MgIn2P2 (R-3m)

MgIn2P2 was derived from CaIn2P2 (R-3m) by replacing Ca by Mg.

Method
We optimised the atoms and lattice with plane-wave r2SCAN in VASP, keeping the symmetry. For comparison we relaxed it with PBEsol (Quantum ESPRESSO) and the machine-learned potential PET-OMat-S.

Computing times, on virtual CPUs of a shared Intel Xeon server
Method | k-points | One run
r2SCAN (VASP) | 11×11×11 | not given
PBEsol (Quantum ESPRESSO) | 11×11×11 | 96 s on 8 CPUs
r2SCAN+rVV10 (VASP) | 11×11×11 | not given
HSE06 (VASP) | 10×10×10 | not given
PET-OMat-S | n/a | under 1 s on 1 CPU
One run is the wall time to compute the 5-atom cell from scratch, at fixed geometry with those k-points, plus any analysis of its bands, orbitals and charges, which differs between methods. HSE06 (VASP) takes its exact exchange from every second k-point along each axis.

The formation energy's elemental references include orthorhombic P. The density of states is a broadened average over interpolated bands, and can be 20% or more from the value at the Fermi level itself.

Properties
Property | r2SCAN | PBEsol | PET-OMat-S
Formation energy (eV/atom) | −0.405 | −0.286 | −0.281
Volume per atom (Å³) | 22.79 | 22.41 | 23.36
Bulk modulus (GPa) | n/a | 62 | 54
Density of states at E_F (states/eV per atom) | 0.05 | 0.08 | n/a
Shear modulus (GPa) | n/a | 32 | 26
Debye temperature from elasticity (K) | n/a | 308 | 281
Highest phonon at Γ (cm⁻¹) | 289 | 277 | 265

It has no band gap in r2SCAN, and the states at the Fermi level are mainly P p and In s. It has none in HSE06 either.

Stability
At 0 K, r2SCAN finds no imaginary vibration at the zone centre.

Structure
The crystal is trigonal (R-3m). Its primitive cell in extended XYZ format, in Å:
5
Lattice="-1.9671 3.4072 0 1.9671 3.4072 0 -1.9671 -1.1357 -8.5018" pbc="T T T"
P 0 2.271 -1.575
P -1.967 3.407 -6.926
Mg 0 0 0
In -1.967 1.136 -5.653
In 0 4.543 -2.848